Relaxed structures: Sc3ZrSn2

In Sc3ZrSn2, one Zr atom in 4 was replaced by Nb or Hf. All runs used one cell of 24 atoms, in which the atoms and the lattice relaxed.

Sc3ZrSn2 (P-4m2), relaxed in r2SCAN+D3(BJ)-ATM:
{"group": "P-4m2", "cell": {"a": 4.24, "c": 7.821}, "sites": [["Sc", "1a", 0, 0, 0], ["Sc", "2g", 0, 0.5, 0.3366], ["Sn", "2g", 0, 0.5, 0.7187], ["Zr", "1b", 0.5, 0.5, 0]]}

Nb substituting for Zr in Sc3ZrSn2 (P-4m2), 1 in 4, relaxed in r2SCAN:
{"group": "I-4m2", "cell": {"a": 8.483, "c": 15.656}, "sites": [["Nb", "2b", 0, 0, 0.5], ["Sc", "8g", 0.2448, 0.2448, 0.5], ["Sc", "8i", 0, 0.2487, 0.8319], ["Sc", "8i", 0, 0.2487, 0.332], ["Sn", "8i", 0, 0.2478, 0.6402], ["Sn", "8i", 0, 0.2507, 0.1395], ["Zr", "2a", 0, 0, 0], ["Zr", "4f", 0, 0.5, 0.501]]}

Nb substituting for Zr in Sc3ZrSn2 (P-4m2), 1 in 4, relaxed in PBEsol:
{"group": "I-4m2", "cell": {"a": 8.366, "c": 15.544}, "sites": [["Nb", "2a", 0, 0, 0], ["Sc", "8g", 0.2454, 0.2454, 0], ["Sc", "8i", 0, 0.2489, 0.3314], ["Sc", "8i", 0, 0.2491, 0.8316], ["Sn", "8i", 0, 0.2475, 0.1403], ["Sn", "8i", 0, 0.2505, 0.64], ["Zr", "2b", 0, 0, 0.5], ["Zr", "4f", 0, 0.5, 0.0008]]}

Nb substituting for Zr in Sc3ZrSn2 (P-4m2), 1 in 4, relaxed in r2SCAN+D3(BJ)-ATM:
{"group": "I-4m2", "cell": {"a": 8.44, "c": 15.608}, "sites": [["Nb", "2a", 0, 0, 0], ["Sc", "8g", 0.2449, 0.2449, 0], ["Sc", "8i", 0, 0.2487, 0.3317], ["Sc", "8i", 0, 0.2488, 0.8318], ["Sn", "8i", 0, 0.2478, 0.1405], ["Sn", "8i", 0, 0.2507, 0.6399], ["Zr", "2b", 0, 0, 0.5], ["Zr", "4f", 0, 0.5, 0.001]]}

Hf substituting for Zr in Sc3ZrSn2 (P-4m2), 1 in 4, relaxed in r2SCAN:
{"group": "I-4m2", "cell": {"a": 8.521, "c": 15.663}, "sites": [["Hf", "2b", 0, 0, 0.5], ["Sc", "8g", 0.2495, 0.2495, 0], ["Sc", "8i", 0, 0.2495, 0.3322], ["Sc", "8i", 0, 0.2503, 0.8319], ["Sn", "8i", 0, 0.2493, 0.6399], ["Sn", "8i", 0, 0.25, 0.1405], ["Zr", "2a", 0, 0, 0], ["Zr", "4f", 0, 0.5, 0.0006]]}

Hf substituting for Zr in Sc3ZrSn2 (P-4m2), 1 in 4, relaxed in PBEsol:
{"group": "I-4m2", "cell": {"a": 8.399, "c": 15.568}, "sites": [["Hf", "2b", 0, 0, 0.5], ["Sc", "8g", 0.2495, 0.2495, 0], ["Sc", "8i", 0, 0.2495, 0.3319], ["Sc", "8i", 0, 0.2503, 0.8314], ["Sn", "8i", 0, 0.2496, 0.6404], ["Sn", "8i", 0, 0.2499, 0.141], ["Zr", "2a", 0, 0, 0], ["Zr", "4f", 0, 0.5, 0.0006]]}

Hf substituting for Zr in Sc3ZrSn2 (P-4m2), 1 in 4, relaxed in r2SCAN+D3(BJ)-ATM:
{"group": "I-4m2", "cell": {"a": 8.477, "c": 15.615}, "sites": [["Hf", "2a", 0, 0, 0], ["Sc", "8g", 0.2495, 0.2495, 0.5], ["Sc", "8i", 0, 0.2495, 0.8321], ["Sc", "8i", 0, 0.2503, 0.3317], ["Sn", "8i", 0, 0.2492, 0.1402], ["Sn", "8i", 0, 0.25, 0.6408], ["Zr", "2b", 0, 0, 0.5], ["Zr", "4f", 0, 0.5, 0.5006]]}
